Relaxed structures: CoFe2Ni5

In CoFe2Ni5, every Fe atom was replaced by Pd or Pt. Each began in the structure of CoFe2Ni5, and the atoms and the lattice relaxed within its symmetry.

CoPt2Ni5 (Cmmm), held on the lattice of CoFe2Ni5, spin-polarized, relaxed in PBEsol (VASP):
{"group": "Cmmm", "cell": {"a": 4.898, "b": 7.049, "c": 4.902}, "sites": [["Co", "2d", 0, 0, 0.5], ["Ni", "2b", 0, 0.5, 0], ["Ni", "8m", 0.25, 0.25, 0.2514], ["Pt", "2a", 0, 0, 0], ["Pt", "2c", 0, 0.5, 0.5]]}
